Crystal record: Ga8O8TeSe3 (C2/m)

Ga8O8TeSe3 was derived from Bi2O2Se (I4/mmm) by replacing 25% of the Se by Te in an ordered pattern, then replacing Bi by Al, then replacing Al by In, then replacing In by Ga.

The geometry is from PBEsol (420 eV cutoff) under symmetry constraints. Values from r2SCAN follow a separate relaxation.

Computing times, on virtual CPUs of a shared Intel Xeon (Granite Rapids) server
Method | k-points | One run
PBEsol | 4×4×4 | 2.5 min on 1 CPU
r2SCAN | 4×4×4 | 2 min on 1 CPU
HSE06 | 3×2×2 | 2.8 min on 6 CPUs
One run is the wall time to compute the 20-atom cell from scratch, at fixed geometry with those k-points, plus any analysis of its bands, orbitals and charges, which differs between methods.

A machine-learned potential finds that this structure, once disturbed, distorts and gains at least 154 meV per atom. The density of states is a broadened average over interpolated bands, and can be 20% or more from the value at the Fermi level itself. PBEsol: This metal's shear constants change too much with the k-mesh or smearing to give. A review of the runs doubts the density of states, as the average over energy may be far from the value at the Fermi level itself, and can even change the other way.

Monoclinic, C2/m (No. 12), with a = 10.380 Å, b = 10.379 Å, c = 6.859 Å, β = 112.3°
O 8j (0.2540, 0.1255, 0.511), 4h (0, 0.3758, 1/2), 4h (0, 0.1267, 1/2)
Te 2a (0, 0, 0)
Se 4e (1/4, 1/4, 0), 2b (0, 1/2, 0)
Ga 4i (0.5871, 0, 0.361), 8j (0.3418, 0.2471, 0.367), 4i (0.1006, 0, 0.391)

Property | PBEsol | r2SCAN
Formation energy (eV/atom) | −1.103 | −1.224
Volume per atom (Å³) | 17.10 | 16.91
Bulk modulus (GPa) | 95 | n/a
Density of states within 0.4 eV of E_F (states/eV per atom) | 0.26 | 0.18
Highest phonon at Γ (cm⁻¹) | 616 | n/a

It has no band gap in PBEsol. The machine-learned potential MACE-MPA-0 has no result, as it relaxes the parent to another structure.

At 0 K, PBEsol finds it unstable, with imaginary vibration at the zone centre (down to 132i cm⁻¹).